Crystal record: Ag7Ni3 (C2/m)

Ag7Ni3 was derived from Pd7Ni3 (C2/m) by replacing Pd by Ag.

Method
We optimised the atoms and lattice with plane-wave r2SCAN in VASP, keeping the symmetry. For comparison we relaxed it with PBEsol (VASP), the machine-learned potential MACE-MPA-0 and N12 (VASP).

Computing times, on virtual CPUs of a shared Intel Xeon server
Method | k-points | One run
r2SCAN (VASP) | 8×8×6 | 6 min on 16 CPUs
PBEsol (VASP) | 8×8×6 | 1.7 min on 8 CPUs
N12 (VASP) | 8×8×6 | 2.5 min on 8 CPUs
MACE-MPA-0 | n/a | under 1 s on 1 CPU
One run is the wall time to compute the 10-atom cell from scratch, at fixed geometry with those k-points, plus any analysis of its bands, orbitals and charges, which differs between methods.

The properties listed below are for a state with no moment on Ni. N12 is a nonseparable gradient functional of the Minnesota family, fitted to molecules and solids. The density of states is a broadened average over interpolated bands, and can be 20% or more from the value at the Fermi level itself.

Structure
The crystal is monoclinic (C2/m). Its primitive cell in POSCAR format:
Ag7Ni3
1.0
-1.4806 1.9646 6.9398
-1.4806 -1.9646 6.9398
5.5726 0 -0.0117
Ni Ag
3 7
Direct
0 0 0
0.2053 0.2053 0.5901
0.7947 0.7947 0.4099
0 0 0.5
0.2013 0.2013 0.1085
0.7987 0.7987 0.8915
0.3961 0.3961 0.6928
0.6039 0.6039 0.3072
0.401 0.401 0.1958
0.599 0.599 0.8042

Properties
Formation energy (eV/atom): r2SCAN gives 0.235, PBEsol gives 0.194, MACE-MPA-0 gives 0.207, N12 gives 0.172
Volume per atom (Å³): r2SCAN gives 15.19, PBEsol gives 14.71, MACE-MPA-0 gives 15.91, N12 gives 15.07
Bulk modulus (GPa): MACE-MPA-0 gives 100
Density of states at E_F (states/eV per atom): r2SCAN gives 0.63, PBEsol gives 0.67, N12 gives 0.58

It has no band gap in r2SCAN, and the states at the Fermi level are mainly Ni d.

Stability
At 0 K, MACE-MPA-0 finds no imaginary vibration in a supercell of 80 atoms. In r2SCAN it is unstable against its elements.